Computed properties of ScVPSb (P63mc)

The starting structure is that of Ti2PSb (P6_3/mmc), with Ti replaced by equal parts of Sc and V in one ordered arrangement.

The geometry is from PBE (Quantum ESPRESSO, 40 Ry cutoff) under symmetry constraints. Values from the machine-learned potential PET-MAD-S 1.6 follow a separate relaxation.

Computing times, on virtual CPUs of a shared server
Method | k-points | One run
PBE (Quantum ESPRESSO) | 11×11×3 | 2.6 min on 2 CPUs
SCAN (VASP) | 11×11×3 | not given
PET-MAD-S 1.6 | n/a | under 1 s on 1 CPU
One run is the wall time to compute the 8-atom cell from scratch, at fixed geometry with those k-points, plus any analysis of its bands, orbitals and charges, which differs between methods.

The density of states is a broadened average over interpolated bands, and can be 20% or more from the value at the Fermi level itself. The orbitals' densities at the program's own Fermi level add up to more than the PBE density of states. Two such values in three are over 10% too low, and some by half. The formation energy's elemental references include orthorhombic P.

Hexagonal, P63mc (No. 186), with a = 3.633 Å, c = 13.075 Å
P 2a (0, 0, 0.4875)
Sc 2b (1/3, 2/3, 0.0988)
V 2b (1/3, 2/3, 0.4007)
Sb 2b (2/3, 1/3, 0.2630)

Property | Method and value
Formation energy (eV/atom) | PBE gives −0.807, PET-MAD-S 1.6 gives −0.872
Volume per atom (Å³) | PBE gives 18.68, PET-MAD-S 1.6 gives 18.53
Bulk modulus (GPa) | PET-MAD-S 1.6 gives 101
Density of states at E_F (states/eV per atom) | PBE gives 0.34

It has no band gap in PBE, and the states at the Fermi level are mainly V d.

At 0 K, PET-MAD-S 1.6 finds no imaginary vibration in a supercell of 32 atoms.